Relaxed structures: InLiO

In InLiO at 4 GPa, every O atom was replaced by S or Se. Each began in the structure of InLiO, and the atoms and the lattice relaxed at 4 GPa within its symmetry.

InLiS (C2/m), at 4 GPa, relaxed in r2SCAN:
{"group": "C2/m", "cell": {"a": 6.384, "b": 8.188, "c": 10.212, "beta": 92.75}, "sites": [["In", "4f", 0.25, 0.25, 0.5], ["In", "4i", 0.1373, 0.5, 0.6769], ["Li", "4e", 0.25, 0.25, 0], ["Li", "4i", 0.0773, 0, 0.8696], ["S", "4i", 0.2393, 0.5, 0.9195], ["S", "4i", 0.2498, 0.5, 0.309]]}

InLiS (C2/m), at 4 GPa, relaxed in PBE:
{"group": "C2/m", "cell": {"a": 6.422, "b": 8.244, "c": 10.255, "beta": 93.21}, "sites": [["In", "4f", 0.25, 0.25, 0.5], ["In", "4i", 0.1327, 0.5, 0.6787], ["Li", "4e", 0.25, 0.25, 0], ["Li", "4i", 0.0716, 0, 0.868], ["S", "4i", 0.2374, 0.5, 0.9233], ["S", "4i", 0.243, 0, 0.6892]]}

InLiSe (C2/m), at 4 GPa, relaxed in r2SCAN:
{"group": "C2/m", "cell": {"a": 6.35, "b": 8.409, "c": 10.795, "beta": 93.74}, "sites": [["In", "4f", 0.25, 0.25, 0.5], ["In", "4i", 0.1413, 0.5, 0.6653], ["Li", "4e", 0.25, 0.25, 0], ["Li", "4i", 0.0878, 0, 0.8745], ["Se", "4i", 0.226, 0.5, 0.9105], ["Se", "4i", 0.229, 0, 0.684]]}

InLiSe (C2/m), at 4 GPa, relaxed in PBE:
{"group": "C2/m", "cell": {"a": 6.305, "b": 8.468, "c": 10.952, "beta": 94.87}, "sites": [["In", "4f", 0.25, 0.25, 0.5], ["In", "4i", 0.138, 0.5, 0.667], ["Li", "4e", 0.25, 0.25, 0], ["Li", "4i", 0.0845, 0, 0.8724], ["Se", "4i", 0.2129, 0, 0.6799], ["Se", "4i", 0.2202, 0.5, 0.9132]]}
